Relaxed structures: PtSeTe

The amount of P in PtSeTe was varied, by putting it in place of one Te atom in cells of 24 and 12 atoms. In each cell the atoms and the lattice relaxed.

PtSeTe (P21/m), relaxed in optB88-vdW (CP2K) (doubtful: it relaxed to a cell whose proportions differ from the given one's by over 8%):
{"group": "P2_1/m", "cell": {"a": 5.478, "b": 3.962, "c": 6.833, "beta": 90.81}, "sites": [["Pt", "2e", 0.0053, 0.25, 0.2404], ["Se", "2e", 0.2434, 0.75, 0.0834], ["Te", "2e", 0.2567, 0.25, 0.5901]]}

P substituting for Te in PtSeTe (P21/m), 12.5% P, relaxed in PBEsol (VASP):
24
Lattice="-4.9781 0 -6.7017 4.9954 0 -6.7196 4.9868 -7.7702 -0.0089" pbc="T T T"
Pt 5.056 -6.799 -11.749
Te 3.684 -4.852 -10.677
Te -1.303 -0.975 -10.668
P 6.05 -6.799 -9.533
Te 1.346 -2.891 -9.471
Pt 5.003 -4.947 -8.396
Pt 0.016 -0.881 -8.387
Pt -0.008 -4.845 -8.307
Se 3.725 -6.799 -7.277
Se 8.704 -6.799 -7.273
Se -1.251 -2.881 -7.255
Se 3.736 -2.947 -7.264
Se 6.302 -4.89 -6.206
Se 1.315 -0.938 -6.197
Se 1.306 -4.84 -6.131
Se -3.681 -0.987 -6.122
Pt 5.034 -6.799 -5.104
Pt 0.046 -2.879 -5.089
Pt 5.032 -2.949 -5.098
Te 3.642 -4.891 -3.923
Te -1.345 -0.936 -3.914
Te 6.319 -6.799 -2.765
Te 1.338 -2.937 -2.761
Pt -0.017 -0.983 -1.596

P substituting for Te in PtSeTe (P21/m), 12.5% P, relaxed in optB88-vdW (CP2K):
24
Lattice="-5.3976 0 -6.7714 5.4353 0 -6.8036 5.4165 -7.8732 -0.0161" pbc="T T T"
Pt 5.495 -6.889 -11.881
Te 4.046 -4.913 -10.808
Te -1.37 -0.991 -10.792
P 6.522 -6.889 -9.631
Te 1.443 -2.914 -9.578
Pt 5.437 -5.018 -8.495
Pt 0.021 -0.887 -8.479
Pt 0.021 -4.91 -8.397
Se 4.107 -6.889 -7.364
Se 9.528 -6.889 -7.396
Se 4.125 -2.961 -7.353
Se -1.292 -2.944 -7.337
Se 6.787 -4.953 -6.287
Se 1.37 -0.952 -6.271
Se 1.367 -4.917 -6.192
Se -4.049 -0.988 -6.176
Pt 5.473 -6.889 -5.176
Pt 5.473 -2.979 -5.173
Pt 0.056 -2.926 -5.157
Te 4.018 -4.946 -3.979
Te -1.398 -0.959 -3.963
Te 6.844 -6.889 -2.807
Te 1.424 -2.991 -2.791
Pt 0.002 -0.995 -1.61

P substituting for Te in PtSeTe (P21/m), 25% P, relaxed in PBEsol (VASP):
12
Lattice="-4.9269 -3.8536 0.0016 4.9269 -3.8536 -0.0016 0.0013 -3.8536 6.6639" pbc="T T T"
Se -3.602 -4.817 0.549
Se 1.324 -4.817 0.548
Pt 0.057 -2.89 1.604
Pt 0.044 -6.744 1.674
Te -1.343 -4.792 2.768
Te 3.584 -4.842 2.766
Te -3.584 -6.744 3.926
P 1.056 -6.744 3.884
Pt 0.024 -8.604 5.022
Pt 0.024 -4.884 5.022
Se -1.26 -6.744 6.113
Se 3.684 -6.744 6.107

P substituting for Te in PtSeTe (P21/m), 25% P, relaxed in LAK (VASP) (doubtful: it relaxed to a cell whose proportions differ from the given one's by over 8%):
12
Lattice="-5.6494 -3.8996 0.0013 5.6494 -3.8996 -0.0013 0.002 -3.8996 6.7398" pbc="T T T"
Se -4.296 -4.874 0.558
Se 1.354 -4.875 0.557
Pt 0.051 -2.925 1.633
Pt 0.036 -6.824 1.702
Te -1.354 -4.867 2.806
Te 4.296 -4.882 2.805
P 1.027 -6.824 3.931
Te -4.257 -6.824 3.952
Pt 0.031 -8.705 5.07
Pt 0.031 -4.943 5.07
Se -1.273 -6.824 6.181
Se 4.365 -6.824 6.175

P substituting for Te in PtSeTe (P21/m), 25% P, relaxed in r2SCAN (GPAW):
12
Lattice="-5.2235 -3.8552 0.0053 5.2235 -3.8552 -0.0053 -0.0036 -3.8552 6.6664" pbc="T T T"
Se -3.886 -4.816 0.558
Se 1.338 -4.822 0.553
Pt 0.049 -2.891 1.614
Pt 0.031 -6.747 1.678
Te -1.354 -4.806 2.774
Te 3.87 -4.832 2.769
Te -3.855 -6.747 3.918
P 1.063 -6.747 3.888
Pt 0.025 -8.611 5.018
Pt 0.025 -4.882 5.018
Se -1.273 -6.747 6.112
Se 3.945 -6.747 6.099

P substituting for Te in PtSeTe (P21/m), 25% P, relaxed in optB88-vdW (CP2K):
12
Lattice="-5.31 -3.9102 0.0019 5.31 -3.9102 -0.0019 0.001 -3.9102 6.7477" pbc="T T T"
Se -3.938 -4.886 0.557
Se 1.372 -4.89 0.555
Pt 0.062 -2.933 1.617
Pt 0.047 -6.843 1.696
Te -1.41 -4.864 2.801
Te 3.9 -4.911 2.799
P 1.088 -6.843 3.942
Te -3.885 -6.843 3.97
Pt 0.029 -8.726 5.088
Pt 0.029 -4.96 5.088
Se -1.3 -6.843 6.191
Se 4.011 -6.843 6.18
